Crystal record: Dy2PrFe3Ga (Cmcm)

The starting structure is that of Pr3Co3Ga (Cmcm), with the Pr on one of its sites replaced by Dy, and Co replaced by Fe.

VASP relaxed the atoms and the lattice in PBE, with PBE PAW potentials (Fe_pv, Ga_d, Pr_3, Dy_3), a 520 eV cutoff, Gaussian smearing of 0.1 eV and 6×3×2 k-points along the computed cell's own vectors. The spins are collinear and spin–orbit coupling is left out, so no moment has an orbital part. An atom's moment is the part within a sphere round it, so the atoms' moments needn't add up to the cell's. In a test, such moments on V to Ni lay typically 0.2 to 0.4 μB from measured ordered moments. In a test, a search of spin orders like the one below ended with antiparallel spins for three in four known antiferromagnets, and with parallel ones for seven in eight ferromagnets.

Computing times, on virtual CPUs of a shared Intel Xeon server
Method | k-points | Work | Runs | Total CPU time
PBE (VASP) | 6×3×2 | 1 cell of 28 atoms, relaxed | 10 | 36 h
A total includes any relaxation, mostly from another method's geometry, and further runs for band edges, spin states, other properties or references, whose cells and meshes can differ.

The 4f electrons of Pr are frozen in the core, as in Pr³⁺, so no computed moment includes theirs. By Hund's rules the free ion has 3.2 μB, from spin and orbit together, and a crystal's field can lower that. The 4f electrons of Dy are frozen in the core, as in Dy³⁺, so no computed moment includes theirs. By Hund's rules the free ion has 10 μB, from spin and orbit together, and a crystal's field can lower that. The PBE formation energy is against the pure elements, each relaxed by the same method, and has no fitted corrections. In a test on known compounds, such values lay typically 0.05 eV per atom from measured enthalpies, and over 0.18 in one case of ten. It doesn't show whether the crystal is stable against other compounds.

The crystal is orthorhombic (Cmcm). Its 28-atom cell in extended XYZ format, in Å:
28
Lattice="-4.2792 0 0 0 10.1636 0 0 0 -12.89" pbc="T T T"
Fe -2.14 4.313 -7.565
Fe -2.14 5.85 -5.325
Fe -2.14 4.313 -11.77
Fe -2.14 5.85 -1.12
Fe -2.14 3.24 -9.668
Fe -2.14 6.924 -3.223
Fe 0 9.395 -7.565
Fe 0 0.768 -5.325
Fe 0 9.395 -11.77
Fe 0 0.768 -1.12
Fe 0 8.322 -9.668
Fe 0 1.842 -3.223
Ga -2.14 0 -6.445
Ga -2.14 0 0
Ga 0 5.082 -6.445
Ga 0 5.082 0
Pr -2.14 0.139 -9.668
Pr -2.14 10.025 -3.223
Pr 0 5.22 -9.668
Pr 0 4.943 -3.223
Dy -2.14 7.353 -7.778
Dy -2.14 2.811 -5.112
Dy -2.14 7.353 -11.557
Dy -2.14 2.811 -1.333
Dy 0 2.271 -7.778
Dy 0 7.893 -5.112
Dy 0 2.271 -11.557
Dy 0 7.893 -1.333

Spin moments in μB, without the 4f electrons of Pr and Dy, in the same order of atoms:
PBE: 1.63 1.63 1.63 1.63 1.72 1.72 −1.63 −1.63 −1.63 −1.63 −1.72 −1.72 0.09 0.09 −0.09 −0.09 0.14 0.14 −0.14 −0.14 0.11 0.11 0.11 0.11 −0.11 −0.11 −0.11 −0.11

Property | Method and value
Net spin moment of the 28-atom cell, without the 4f electrons of Pr and Dy | PBE gives 0.00 μB
Formation energy | PBE gives −0.116 eV/atom
Volume | PBE gives 20.02 Å³ per atom

In PBE the state given has antiparallel spins that cancel, and no gap or one of under 0.1 eV. Its spins started with sizes of 3 μB on Fe. The cell was doubled to hold this order. The crystal was first relaxed from a start with parallel spins, and two other patterns of signs were then tried at that geometry. The lower lay 14 meV per atom of Fe below the first state, so it was relaxed in its turn and is the one given. The first had parallel spins, with a net moment of 16.14 μB for this cell. An order that wasn't tried may lie lower. The relaxation kept the symmetry of the atoms and their starting spins. Any distortions of under 0.02 Å were then averaged out.